Relaxed structures: Ag2CdGeS3Se

In Ag2CdGeS3Se, a fraction x of the Ag atoms was replaced by Cu. Every composition used one cell of 8 atoms with 2 of these sites, and the atoms and the lattice relaxed.

Ag2CdGeS3Se (Cm), relaxed in LDA (GPAW):
{"group": "Cm", "cell": {"a": 7.961, "b": 7.827, "c": 6.941, "beta": 124.55}, "sites": [["Ag", "4b", 0.0055, 0.2298, 0.0023], ["Cd", "2a", 0.4875, 0, 0.4838], ["Ge", "2a", 0.4858, 0.5, 0.4855], ["S", "2a", 0.3708, 0.5, 0.7139], ["S", "4b", 0.3742, 0.2718, 0.2476], ["Se", "2a", 0.3457, 0, 0.7421]]}

Ag2CdGeS3Se (Cm), relaxed in BEEF-vdW (VASP):
{"group": "Cm", "cell": {"a": 8.227, "b": 8.112, "c": 7.27, "beta": 123.87}, "sites": [["Ag", "4b", 0.4963, 0.2685, 0.9997], ["Cd", "2a", 0.0097, 0.5, 0.5141], ["Ge", "2a", 0.0151, 0, 0.5158], ["S", "2a", 0.1272, 0, 0.2933], ["S", "4b", 0.122, 0.2236, 0.7427], ["Se", "2a", 0.1625, 0.5, 0.267]]}

Ag2CdGeS3Se (Cm), relaxed in LC-ωPBE (our DFT code):
{"group": "Cm", "cell": {"a": 7.983, "b": 7.874, "c": 7.096, "beta": 123.86}, "sites": [["Ag", "4b", 0.0013, 0.2332, 0.9999], ["Cd", "2a", 0.4919, 0, 0.4845], ["Ge", "2a", 0.4867, 0.5, 0.4856], ["S", "2a", 0.3729, 0.5, 0.7053], ["S", "4b", 0.3792, 0.2761, 0.2613], ["Se", "2a", 0.3365, 0, 0.7271]]}

CuAgCdGeS3Se (P1), relaxed in HSE06 (our DFT code):
8
Lattice="4.0388 -4.0048 0.014 4.0184 3.9841 -0.0162 -3.9783 -0.0118 5.5617" pbc="T T T"
Cu 4.041 -2.126 0.018
Ag 4.037 2.107 -0.008
S 1.876 2.185 1.334
S 2.147 -2.225 1.354
Cd 2.046 -0.011 2.685
Ge 6.014 -0.024 2.694
S 4.225 0.105 4.037
Se -0.174 -0.137 4.143

CuAgCdGeS3Se (P1), relaxed in LDA (GPAW):
8
Lattice="3.9616 -3.9304 0.0107 3.9355 3.9038 -0.0158 -3.9012 -0.0065 5.3923" pbc="T T T"
Cu 3.968 -2.087 0.007
Ag 3.965 2.078 0.016
S 1.839 2.104 1.237
S 2.116 -2.153 1.257
Cd 1.994 -0.017 2.591
Ge 5.889 -0.033 2.612
S 4.096 0.097 3.959
Se -0.142 -0.126 4.071

CuAgCdGeS3Se (P1), relaxed in BEEF-vdW (VASP):
8
Lattice="4.1102 -4.079 0.0231 4.085 4.0533 -0.0167 -4.0404 -0.0162 5.602" pbc="T T T"
Cu 4.126 -2.185 0.036
S 1.901 2.222 1.322
S 2.203 -2.266 1.352
Cd 2.069 -0.01 2.711
Ge 6.114 -0.028 2.718
S 4.292 0.115 4.084
Se -0.18 -0.159 4.203
Ag 0.078 2.133 5.59

CuAgCdGeS3Se (P1), relaxed in LC-ωPBE (our DFT code):
8
Lattice="3.9879 -3.9539 0.0124 3.9674 3.9329 -0.019 -3.931 -0.0126 5.4819" pbc="T T T"
Cu 3.989 -2.097 0.012
Ag 3.986 2.085 -0.005
S 2.122 -2.202 1.346
S 1.85 2.157 1.326
Cd 2.016 -0.013 2.64
Ge 5.938 -0.027 2.654
S 4.169 0.103 3.961
Se -0.175 -0.135 4.071

Cu2CdGeS3Se (Cm), relaxed in BEEF-vdW (VASP):
{"group": "Cm", "cell": {"a": 8.013, "b": 8.0, "c": 6.709, "beta": 126.08}, "sites": [["Cd", "2a", 0.0076, 0.5, 0.5185], ["Cu", "4b", 0.4977, 0.2655, 0.9979], ["Ge", "2a", 0.0152, 0, 0.5161], ["S", "2a", 0.1078, 0, 0.2517], ["S", "4b", 0.1414, 0.2255, 0.7785], ["Se", "2a", 0.1421, 0.5, 0.2359]]}

Cu2CdGeS3Se (Cm), relaxed in LC-ωPBE (our DFT code):
{"group": "Cm", "cell": {"a": 7.814, "b": 7.785, "c": 6.53, "beta": 126.26}, "sites": [["Cd", "2a", 0.0072, 0.5, 0.5197], ["Cu", "4b", 0.4991, 0.2636, 0.9987], ["Ge", "2a", 0.0138, 0, 0.5144], ["S", "2a", 0.1095, 0, 0.2574], ["S", "4b", 0.1382, 0.2243, 0.7715], ["Se", "2a", 0.1459, 0.5, 0.2431]]}

Cu2CdGeS3Se (Cm), relaxed in LDA (CP2K):
{"group": "Cm", "cell": {"a": 7.739, "b": 7.734, "c": 6.495, "beta": 126.02}, "sites": [["Cd", "2a", 0.0083, 0.5, 0.5193], ["Cu", "4b", 0.498, 0.2644, 0.9983], ["Ge", "2a", 0.015, 0, 0.5152], ["S", "2a", 0.1064, 0, 0.2459], ["S", "4b", 0.1433, 0.2267, 0.783], ["Se", "2a", 0.1387, 0.5, 0.2321]]}
